Computed properties of BiTeS2 (C2)

BiTeS2 was built from AsTeS2 (P1) by replacing As by Bi.

How was it computed?
The geometry is from rVV10 (our DFT code, 420 eV cutoff) under symmetry constraints. Single-point runs followed with G0W0@PBEsol (VASP).

Computing times, on virtual CPUs of a shared AMD EPYC server
Method | k-points | One run
rVV10 (our DFT code) | 9×6×4 | 2.7 min on 1 CPU
r2SCAN+D3(BJ) (our DFT code) | 9×6×4 | 2.1 min on 1 CPU
rMGGAC (VASP) | 9×6×4 | not given
HISS (our DFT code) | 5×4×3 | 1.9 min on 2 CPUs
HSE06+D3(BJ) (our DFT code) | 4×3×2 | 1.7 min on 1 CPU
HSE06+D3(BJ) (VASP) | 4×3×2 | not given
G0W0@PBEsol (VASP) | 4×3×4 | not given
evGW@r2SCAN (VASP) | 3×2×3 | not given
One run is the wall time to compute the 8-atom cell from scratch, at fixed geometry with those k-points, plus any analysis of its bands, orbitals and charges, which differs between methods. Semilocal runs correct the energies, forces and stresses of HSE06+D3(BJ) (our DFT code) and HSE06+D3(BJ) (VASP) for a coarse k-mesh, and a single run's time leaves them out.

The cell's proportions changed by 46% as it relaxed. The G0W0@PBEsol gap is rough, as its basis and k-mesh aren't fully converged. Spin-orbit coupling is left out of the properties listed below, though the crystal holds Bi and Te. The formation energy's elemental references include the S8 molecule. The geometry comes from the rVV10 functional, which tends to make lattice constants too large, by up to about 3%.

What does the calculation predict?
Property | Method and value
Band gap (eV) | rVV10 gives 0.32, G0W0@PBEsol gives 0.89
Formation energy (eV/atom) | rVV10 gives −0.235
Volume per atom (Å³) | rVV10 gives 30.56

In rVV10 the gap is indirect; the valence edge is mainly Te p; the conduction edge is mainly Te p and Bi p. evGW@r2SCAN tends to overestimate gaps. The self-consistent evGW@r2SCAN in the program VASP gives a band gap of 1.21 eV. The hybrid HISS in our DFT code disagrees on the band gap, giving 1.25 eV. Local-orbital LDA in the program CP2K disagrees on the volume per atom, giving 27.95 Å³.

What is known of its stability?
At 0 K, rVV10 finds no imaginary vibration at the zone centre.

Where are the atoms?
The crystal is monoclinic (C2). Its primitive cell in extended XYZ format, in Å:
8
Lattice="4.2951 -0.0023 -0.0304 0.0132 6.8895 1.3508 -2.0856 1.7857 8.6266" pbc="T T T"
S -1.328 4.799 7.219
S 0.774 4.609 2.079
S 0.816 8.147 7.701
S 2.923 1.068 1.21
Bi -1.44 2.014 8.055
Bi 0.717 5.638 9.003
Te -0.199 0.875 3.492
Te -0.186 4.993 4.952